Relaxed structures: MoOCl4

In MoOCl4, a fraction x of the Cl atoms was replaced by Br. Every composition used one cell of 12 atoms with 8 of these sites, and the atoms and the lattice relaxed.

MoOCl4 (started in I4), relaxed in LDA (SIESTA):
{"group": "C2", "cell": {"a": 11.242, "b": 3.838, "c": 7.948, "beta": 134.99}, "sites": [["Cl", "4c", 0.0803, 0.0934, 0.807], ["Cl", "4c", 0.2268, 0.5934, 0.6464], ["Mo", "2a", 0, 0.0187, 0], ["O", "2a", 0, 0.5659, 0]]}

Mo2O2BrCl7 (P1), relaxed in rVV10 (our DFT code):
12
Lattice="4.1639 -4.2247 1.994 4.1279 4.1847 -2.0025 -0.0079 0.0209 8.0378" pbc="T T T"
Mo 0.028 -0.005 0.016
O 4.116 4.16 0.317
Cl 2.237 -0.625 0.404
Br 5.954 0.61 0.372
Mo 4.125 4.192 2.035
Cl 4.801 -2.02 2.407
Cl 3.51 1.991 2.443
Cl 2.215 -0.605 4.378
Cl 6.079 0.594 4.384
Cl 4.77 -2 6.35
O 0.027 0.038 6.336
Cl 3.524 1.983 6.371

Mo2O2BrCl7 (P1), relaxed in r2SCAN+rVV10 (our DFT code):
12
Lattice="4.173 -4.2416 1.9855 4.1372 4.2021 -1.9932 -0.0072 0.0173 7.9943" pbc="T T T"
Mo 0.025 -0.004 0.004
O 4.131 4.174 0.321
Cl 2.205 -0.611 0.395
Br 6.005 0.601 0.372
Mo 4.136 4.206 2.011
Cl 4.797 -2.065 2.397
Cl 3.532 2.033 2.428
Cl 2.187 -0.594 4.363
Cl 6.127 0.578 4.361
Cl 4.769 -2.049 6.32
O 0.023 0.036 6.309
Cl 3.542 2.028 6.336

Mo2O2BrCl7 (P1), relaxed in HSE06+D3(BJ) (our DFT code):
12
Lattice="4.1453 -4.2148 2.0243 4.1102 4.1772 -2.0295 -0.0047 0.0143 8.139" pbc="T T T"
Cl 2.183 -0.587 0.404
Br 5.972 0.575 0.378
O 4.102 4.144 0.357
Mo 4.111 4.178 2.019
Cl 4.746 -2.06 2.447
Cl 3.531 2.027 2.475
Cl 2.168 -0.571 4.442
Cl 6.095 0.553 4.446
Cl 4.717 -2.044 6.434
Cl 3.543 2.021 6.444
O 0.028 0.039 6.451
Mo 0.019 0.012 8.113

MoOBr2Cl2 (P1), relaxed in r2SCAN+D3(BJ) (our DFT code):
12
Lattice="4.3713 -4.1523 1.9917 4.4856 4.2655 -1.9925 -0.0002 -0.0005 7.967" pbc="T T T"
Mo 0 0 0.012
Cl 2.186 -0.605 0.377
Cl 6.67 0.718 0.377
O 0 0 2.302
Br 5.024 -1.814 2.366
Br 3.833 1.927 2.365
Mo 0 0 3.995
Cl 2.186 -0.605 4.361
Cl 6.67 0.718 4.36
Br 5.024 -1.814 6.349
O 0 0 6.285
Br 3.833 1.927 6.348

MoOBr2Cl2 (P1), relaxed in rVV10 (our DFT code):
12
Lattice="4.3283 -4.1352 1.9882 4.4489 4.2555 -1.9894 -0.0006 -0.0009 7.9529" pbc="T T T"
Mo 0 0 0.033
Cl 2.218 -0.626 0.376
Cl 6.559 0.746 0.375
O 0 0 2.283
Br 5.007 -1.759 2.359
Br 3.769 1.879 2.357
Mo 0 0 4.01
Cl 2.218 -0.626 4.353
Cl 6.559 0.746 4.351
Br 5.007 -1.76 6.335
O 0 -0.001 6.259
Br 3.769 1.879 6.333

MoOBr2Cl2 (P1), relaxed in vdW-DF3-opt2 (Quantum ESPRESSO):
12
Lattice="4.3273 -4.1306 1.9612 4.4431 4.2458 -1.9624 -0.0007 -0.0011 7.8445" pbc="T T T"
Mo 0 0 0.045
Cl 2.198 -0.625 0.372
Cl 6.572 0.74 0.371
O 0 0 2.242
Br 5.003 -1.778 2.324
Br 3.767 1.893 2.322
Mo 0 -0.001 3.967
Cl 2.198 -0.625 4.294
Cl 6.572 0.739 4.293
Br 5.003 -1.779 6.247
O -0.001 -0.001 6.165
Br 3.767 1.892 6.244

MoOBr2Cl2 (P1), relaxed in r2SCAN+rVV10 (our DFT code):
12
Lattice="4.3467 -4.136 1.9821 4.4609 4.2494 -1.9828 -0.0002 -0.0006 7.9282" pbc="T T T"
Mo 0 0 0.017
Cl 2.187 -0.611 0.376
Cl 6.621 0.724 0.375
O 0 0 2.284
Br 5.006 -1.797 2.354
Br 3.802 1.91 2.353
Mo 0 0 3.981
Cl 2.187 -0.611 4.34
Cl 6.62 0.724 4.339
O 0 0 6.248
Br 5.006 -1.798 6.318
Br 3.802 1.91 6.317

MoOBr2Cl2 (P1), relaxed in HSE06+D3(BJ) (our DFT code):
12
Lattice="4.3112 -4.1071 1.9998 4.4237 4.2192 -1.9998 0.0005 0.0005 7.9999" pbc="T T T"
Cl 2.167 -0.593 0.378
Cl 6.568 0.706 0.378
O 0 0 2.323
Br 4.95 -1.793 2.379
Br 3.785 1.905 2.38
Mo 0 0 3.993
Cl 2.167 -0.593 4.378
Cl 6.568 0.706 4.378
O 0 0 6.323
Br 4.95 -1.793 6.379
Br 3.786 1.906 6.38
Mo 0.001 0 7.993

MoOBr2Cl2 (P1), relaxed in LDA (SIESTA):
12
Lattice="4.1586 -3.986 1.8998 4.2788 4.1071 -1.8996 0.0006 -0.0004 7.5976" pbc="T T T"
Mo 0 0 0.104
Cl 2.182 -0.646 0.353
Cl 6.255 0.767 0.354
O 0 0 2.149
Br 4.86 -1.658 2.239
Br 3.578 1.779 2.239
Mo 0 0 3.903
Cl 2.183 -0.646 4.152
Cl 6.255 0.767 4.152
O 0 0 5.948
Br 4.86 -1.658 6.038
Br 3.579 1.778 6.037

Mo2O2Br7Cl (P1), relaxed in rVV10 (our DFT code):
12
Lattice="4.4014 -4.4518 1.9815 4.3679 4.4292 -1.9584 0.0218 0.0052 7.8908" pbc="T T T"
Mo 4.361 4.408 -1.911
O 4.366 4.422 0.3
Br 2.382 -0.692 0.355
Br 6.382 0.639 0.385
Mo 4.371 4.423 2.036
Br 5.077 -2.091 2.346
Br 3.702 2.039 2.364
O 4.379 4.419 4.244
Br 2.394 -0.679 4.316
Br 6.392 0.661 4.349
Br 5.092 -2.078 6.299
Cl 3.759 2.181 6.299

Mo2O2Br7Cl (P1), relaxed in r2SCAN+rVV10 (our DFT code):
12
Lattice="4.396 -4.4544 1.9777 4.364 4.4315 -1.9583 0.0185 0.0047 7.8818" pbc="T T T"
Mo 4.358 4.413 -1.933
O 4.362 4.423 0.307
Br 2.342 -0.672 0.359
Br 6.412 0.62 0.386
Mo 4.366 4.424 2.01
Br 5.052 -2.131 2.344
Br 3.716 2.081 2.362
O 4.372 4.422 4.246
Br 2.352 -0.661 4.314
Br 6.421 0.639 4.34
Br 5.066 -2.121 6.293
Cl 3.768 2.22 6.293

Mo2O2Br7Cl (P1), relaxed in HSE06+D3(BJ) (our DFT code):
12
Lattice="4.3476 -4.4007 1.9892 4.316 4.3777 -1.9706 0.0174 0.0061 7.9329" pbc="T T T"
O 4.313 4.368 0.322
Br 2.316 -0.657 0.364
Br 6.34 0.604 0.391
Mo 4.317 4.37 1.998
Br 4.988 -2.101 2.36
Br 3.686 2.052 2.38
Br 2.328 -0.641 4.348
O 4.323 4.37 4.288
Br 6.349 0.624 4.37
Mo 4.328 4.366 5.964
Br 5.001 -2.091 6.331
Cl 3.733 2.19 6.337

MoOBr4 (P1), relaxed in r2SCAN+D3(BJ) (our DFT code):
12
Lattice="4.4609 -4.4612 1.976 4.4609 4.4612 -1.9762 0 -0.0013 7.9025" pbc="T T T"
Mo 0 0 0.025
Br 2.346 -0.653 0.371
Br 6.576 0.653 0.372
Br 5.114 -2.115 2.348
O 0 0 2.274
Br 3.808 2.114 2.346
Mo 0 -0.001 3.976
Br 2.346 -0.654 4.323
Br 6.576 0.653 4.323
O 0 -0.001 6.225
Br 5.114 -2.116 6.299
Br 3.808 2.114 6.297

MoOBr4 (P1), relaxed in rVV10 (our DFT code):
12
Lattice="4.4454 -4.4459 1.9689 4.4455 4.4459 -1.9692 -0.0001 -0.0017 7.8732" pbc="T T T"
Mo 0 0 0.054
Br 2.387 -0.679 0.366
Br 6.503 0.679 0.366
Br 5.124 -2.059 2.336
O 0 -0.001 2.251
Br 3.767 2.057 2.333
Mo 0 -0.001 3.99
Br 2.387 -0.68 4.303
Br 6.503 0.678 4.303
O 0 -0.001 6.187
Br 5.124 -2.059 6.273
Br 3.767 2.057 6.27

MoOBr4 (P1), relaxed in vdW-DF3-opt2 (Quantum ESPRESSO):
12
Lattice="4.4326 -4.4334 1.9446 4.4326 4.4332 -1.945 -0.0002 -0.002 7.7755" pbc="T T T"
Mo 0 0 0.066
Br 2.362 -0.676 0.36
Br 6.504 0.676 0.36
O 0 -0.001 2.216
Br 5.109 -2.072 2.306
Br 3.756 2.07 2.302
Mo 0 -0.001 3.954
Br 2.361 -0.677 4.248
Br 6.503 0.675 4.248
O 0 -0.002 6.104
Br 5.109 -2.073 6.193
Br 3.756 2.07 6.19

MoOBr4 (P1), relaxed in HSE06+D3(BJ) (our DFT code):
12
Lattice="4.3854 -4.3856 1.9774 4.3853 4.3855 -1.9776 0 0.0004 7.9117" pbc="T T T"
Mo 0 0 0.006
Br 2.321 -0.644 0.375
Br 6.449 0.644 0.374
O 0 0 2.284
Br 5.029 -2.064 2.352
Br 3.741 2.064 2.353
Mo 0 0 3.962
Br 2.321 -0.644 4.331
Br 6.449 0.644 4.33
O 0 0 6.24
Br 5.029 -2.064 6.308
Br 3.741 2.065 6.309
